Relaxed structures: MgRu2Al3

In MgRu2Al3, every Ru atom was replaced by Co, Cu or Ir. Each began in the structure of MgRu2Al3, and the atoms and the lattice relaxed within its symmetry.

MgRu2Al3 (P4/mmm), relaxed in LDA (VASP):
{"group": "P4/mmm", "cell": {"a": 3.054, "c": 9.236}, "sites": [["Al", "1d", 0.5, 0.5, 0.5], ["Al", "2h", 0.5, 0.5, 0.2036], ["Mg", "1a", 0, 0, 0], ["Ru", "2g", 0, 0, 0.3382]]}

MgCo2Al3 (P4/mmm), relaxed in PBEsol (our DFT code):
{"group": "P4/mmm", "cell": {"a": 2.786, "c": 10.579}, "sites": [["Al", "1d", 0.5, 0.5, 0.5], ["Al", "2h", 0.5, 0.5, 0.2241], ["Co", "2g", 0, 0, 0.3616], ["Mg", "1a", 0, 0, 0]]}

MgCo2Al3 (P4/mmm), relaxed in LDA (VASP):
{"group": "P4/mmm", "cell": {"a": 2.764, "c": 10.48}, "sites": [["Al", "1d", 0.5, 0.5, 0.5], ["Al", "2h", 0.5, 0.5, 0.2242], ["Co", "2g", 0, 0, 0.3615], ["Mg", "1a", 0, 0, 0]]}

MgCu2Al3 (P4/mmm), relaxed in PBEsol (our DFT code):
{"group": "P4/mmm", "cell": {"a": 2.82, "c": 11.184}, "sites": [["Al", "1d", 0.5, 0.5, 0.5], ["Al", "2h", 0.5, 0.5, 0.2045], ["Cu", "2g", 0, 0, 0.3519], ["Mg", "1a", 0, 0, 0]]}

MgCu2Al3 (P4/mmm), relaxed in LDA (VASP):
{"group": "P4/mmm", "cell": {"a": 2.795, "c": 11.083}, "sites": [["Al", "1d", 0.5, 0.5, 0.5], ["Al", "2h", 0.5, 0.5, 0.2046], ["Cu", "2g", 0, 0, 0.352], ["Mg", "1a", 0, 0, 0]]}

MgIr2Al3 (P4/mmm), relaxed in PBEsol (our DFT code):
{"group": "P4/mmm", "cell": {"a": 2.898, "c": 10.997}, "sites": [["Al", "1d", 0.5, 0.5, 0.5], ["Al", "2h", 0.5, 0.5, 0.2121], ["Ir", "2g", 0, 0, 0.3556], ["Mg", "1a", 0, 0, 0]]}

MgIr2Al3 (P4/mmm), relaxed in LDA (VASP):
{"group": "P4/mmm", "cell": {"a": 2.886, "c": 10.919}, "sites": [["Al", "1d", 0.5, 0.5, 0.5], ["Al", "2h", 0.5, 0.5, 0.2111], ["Ir", "2g", 0, 0, 0.3551], ["Mg", "1a", 0, 0, 0]]}

MgCo2Al3 (P4/mmm), held on the lattice of MgRu2Al3, spin-polarized, relaxed in r2SCAN (our DFT code):
{"group": "P4/mmm", "cell": {"a": 3.074, "c": 9.347}, "sites": [["Al", "1d", 0.5, 0.5, 0.5], ["Al", "2h", 0.5, 0.5, 0.2165], ["Co", "2g", 0, 0, 0.345], ["Mg", "1a", 0, 0, 0]]}

MgCo2Al3 (P4/mmm), held on the lattice of MgRu2Al3, spin-polarized, relaxed in PBEsol (our DFT code):
{"group": "P4/mmm", "cell": {"a": 3.068, "c": 9.344}, "sites": [["Al", "1d", 0.5, 0.5, 0.5], ["Al", "2h", 0.5, 0.5, 0.217], ["Co", "2g", 0, 0, 0.3467], ["Mg", "1a", 0, 0, 0]]}

MgCo2Al3 (P4/mmm), held on the lattice of MgRu2Al3, spin-polarized, relaxed in LDA (VASP):
{"group": "P4/mmm", "cell": {"a": 3.054, "c": 9.236}, "sites": [["Al", "1d", 0.5, 0.5, 0.5], ["Al", "2h", 0.5, 0.5, 0.2175], ["Co", "2g", 0, 0, 0.3468], ["Mg", "1a", 0, 0, 0]]}
